Relaxed structures: VHfCN

A uniaxial stress strained VHfCN along [1-100]. Positive strain is tensile. The atoms and the rest of the lattice relaxed, so that the only stress is the imposed one.

VHfCN (R3m), -1.5% uniaxial strain along [1-100], relaxed in r2SCAN (VASP):
{"group": "Cm", "cell": {"a": 5.283, "b": 3.107, "c": 5.332, "beta": 109.37}, "sites": [["C", "2a", 0.0057, 0, 0.0194], ["Hf", "2a", 0.2515, 0, 0.7525], ["N", "2a", 0.497, 0, 0.4877], ["V", "2a", 0.2457, 0.5, 0.2403]]}

VHfCN (R3m), -1.5% uniaxial strain along [1-100], relaxed in PBEsol (VASP):
{"group": "Cm", "cell": {"a": 5.248, "b": 3.086, "c": 5.299, "beta": 109.42}, "sites": [["C", "2a", 0.0065, 0, 0.0212], ["Hf", "2a", 0.2511, 0, 0.7516], ["N", "2a", 0.496, 0, 0.485], ["V", "2a", 0.2465, 0.5, 0.2422]]}

VHfCN (R3m), -0.75% uniaxial strain along [1-100], relaxed in r2SCAN (VASP):
{"group": "Cm", "cell": {"a": 5.323, "b": 3.101, "c": 5.327, "beta": 109.49}, "sites": [["C", "2a", 0.006, 0, 0.0193], ["Hf", "2a", 0.2511, 0, 0.7524], ["N", "2a", 0.4965, 0, 0.4879], ["V", "2a", 0.2463, 0.5, 0.2404]]}

VHfCN (R3m), -0.75% uniaxial strain along [1-100], relaxed in PBEsol (VASP):
{"group": "Cm", "cell": {"a": 5.288, "b": 3.081, "c": 5.292, "beta": 109.52}, "sites": [["C", "2a", 0.0067, 0, 0.0211], ["Hf", "2a", 0.2508, 0, 0.7515], ["N", "2a", 0.4956, 0, 0.4852], ["V", "2a", 0.2469, 0.5, 0.2422]]}

VHfCN (R3m), +0.75% uniaxial strain along [1-100], relaxed in r2SCAN (VASP):
{"group": "Cm", "cell": {"a": 5.404, "b": 3.091, "c": 5.318, "beta": 109.79}, "sites": [["C", "2a", 0.4933, 0.5, 0.9811], ["Hf", "2a", 0.2496, 0.5, 0.2478], ["N", "2a", 0.0045, 0.5, 0.5116], ["V", "2a", 0.2526, 0, 0.7595]]}

VHfCN (R3m), +0.75% uniaxial strain along [1-100], relaxed in PBEsol (VASP):
{"group": "Cm", "cell": {"a": 5.368, "b": 3.071, "c": 5.28, "beta": 109.77}, "sites": [["C", "2a", 0.4927, 0.5, 0.9792], ["Hf", "2a", 0.2499, 0.5, 0.2487], ["N", "2a", 0.0054, 0.5, 0.5144], ["V", "2a", 0.252, 0, 0.7576]]}

VHfCN (R3m), +1.5% uniaxial strain along [1-100], relaxed in r2SCAN (VASP):
{"group": "Cm", "cell": {"a": 5.444, "b": 3.086, "c": 5.315, "beta": 109.97}, "sites": [["C", "2a", 0.4929, 0.5, 0.9812], ["Hf", "2a", 0.2501, 0.5, 0.2479], ["N", "2a", 0.0052, 0.5, 0.5114], ["V", "2a", 0.2519, 0, 0.7595]]}

VHfCN (R3m), +1.5% uniaxial strain along [1-100], relaxed in PBEsol (VASP):
{"group": "Cm", "cell": {"a": 5.408, "b": 3.066, "c": 5.274, "beta": 109.91}, "sites": [["C", "2a", 0.4924, 0.5, 0.9794], ["Hf", "2a", 0.2502, 0.5, 0.2489], ["N", "2a", 0.0059, 0.5, 0.5142], ["V", "2a", 0.2515, 0, 0.7576]]}

VHfCN (R3m), +1.5% uniaxial strain along [1-100], other dimensions held, relaxed in r2SCAN (VASP):
{"group": "Cm", "cell": {"a": 5.444, "b": 3.097, "c": 5.33, "beta": 109.9}, "sites": [["C", "2a", 0.4931, 0.5, 0.9814], ["Hf", "2a", 0.25, 0.5, 0.2478], ["N", "2a", 0.0048, 0.5, 0.511], ["V", "2a", 0.2521, 0, 0.7598]]}

VHfCN (R3m), +1.5% uniaxial strain along [1-100], other dimensions held, relaxed in PBEsol (VASP):
{"group": "Cm", "cell": {"a": 5.408, "b": 3.076, "c": 5.294, "beta": 109.91}, "sites": [["C", "2a", 0.4926, 0.5, 0.9795], ["Hf", "2a", 0.2502, 0.5, 0.2487], ["N", "2a", 0.0057, 0.5, 0.5138], ["V", "2a", 0.2516, 0, 0.7579]]}
